Relaxed structures: CoMnP

A uniaxial stress strained CoMnP along [1-100]. Positive strain is tensile. Indices refer to the conventional cell of the ordered crystal (P-62m). The atoms and the rest of the lattice relaxed, so that the only stress is the imposed one.

CoMnP (P-62m), -0.75% uniaxial strain along [1-100], spin-polarized, relaxed in PBEsol (VASP):
{"group": "Amm2", "cell": {"a": 3.397, "b": 9.917, "c": 5.781}, "sites": [["Co", "2a", 0, 0, 0.7453], ["Co", "4d", 0, 0.1277, 0.1277], ["Mn", "2b", 0.5, 0, 0.4069], ["Mn", "4e", 0.5, 0.2038, 0.7963], ["P", "2b", 0.5, 0, 0.0005], ["P", "4d", 0, 0.1663, 0.4996]]}

CoMnP (P-62m), +0.75% uniaxial strain along [1-100], spin-polarized, relaxed in PBEsol (VASP):
{"group": "Amm2", "cell": {"a": 3.381, "b": 10.066, "c": 5.755}, "sites": [["Co", "2a", 0, 0, 0.2558], ["Co", "4d", 0, 0.1276, 0.8724], ["Mn", "2b", 0.5, 0, 0.5928], ["Mn", "4e", 0.5, 0.2033, 0.2034], ["P", "2b", 0.5, 0, 0.0005], ["P", "4d", 0, 0.167, 0.4996]]}

CoMnP (P-62m), +1.5% uniaxial strain along [1-100], spin-polarized, relaxed in PBEsol (VASP):
{"group": "Amm2", "cell": {"a": 3.372, "b": 10.141, "c": 5.745}, "sites": [["Co", "2a", 0, 0, 0.2563], ["Co", "4d", 0, 0.1276, 0.8725], ["Mn", "2b", 0.5, 0, 0.5927], ["Mn", "4e", 0.5, 0.2031, 0.2033], ["P", "2b", 0.5, 0, 0.0009], ["P", "4d", 0, 0.1673, 0.4993]]}

CoMnP (P-62m), +1.5% uniaxial strain along [1-100], other dimensions held, spin-polarized, relaxed in PBEsol (VASP):
{"group": "Amm2", "cell": {"a": 3.388, "b": 10.141, "c": 5.769}, "sites": [["Co", "2a", 0, 0, 0.256], ["Co", "4d", 0, 0.1276, 0.8725], ["Mn", "2b", 0.5, 0, 0.5928], ["Mn", "4e", 0.5, 0.2031, 0.2033], ["P", "2b", 0.5, 0, 0.0007], ["P", "4d", 0, 0.1671, 0.4994]]}
